Relaxed structures: Co3Ni3Sb2

The amount of Cu in Co3Ni3Sb2 was varied, by putting it in place of one Ni atom (next to 4 Co, 4 Ni and 4 Sb) in cells of 32 and 16 atoms. In each cell the atoms and the lattice relaxed.

Cu substituting for Ni (next to 4 Co, 4 Ni and 4 Sb) in Co3Ni3Sb2 (P4mm), 8.33% Cu, spin-polarized, relaxed in PBEsol (VASP):
{"group": "I4mm", "cell": {"a": 7.354, "c": 14.579}, "sites": [["Co", "2a", 0, 0, 0.4975], ["Co", "2a", 0, 0, 0.9996], ["Co", "4b", 0, 0.5, 0.4985], ["Co", "8d", 0, 0.2501, 0.8762], ["Co", "8d", 0, 0.2503, 0.3747], ["Cu", "2a", 0, 0, 0.2497], ["Ni", "2a", 0, 0, 0.7501], ["Ni", "4b", 0, 0.5, 0.25], ["Ni", "8d", 0, 0.25, 0.6241], ["Ni", "8d", 0, 0.2506, 0.1254], ["Sb", "8c", 0.2465, 0.2465, 0.753], ["Sb", "8c", 0.2499, 0.2499, 0.4983]]}

Cu substituting for Ni (next to 4 Co, 4 Ni and 4 Sb) in Co3Ni3Sb2 (P4mm), 16.7% Cu, spin-polarized, relaxed in PBEsol (VASP):
{"group": "I4mm", "cell": {"a": 5.219, "c": 14.526}, "sites": [["Co", "2a", 0, 0, 0.2474], ["Co", "2a", 0, 0, 0.7489], ["Co", "8c", 0.2489, 0.2489, 0.6254], ["Cu", "2a", 0, 0, 0.9998], ["Ni", "2a", 0, 0, 0.4998], ["Ni", "8c", 0.2491, 0.2491, 0.3748], ["Sb", "4b", 0, 0.5, 0.0032], ["Sb", "4b", 0, 0.5, 0.2484]]}
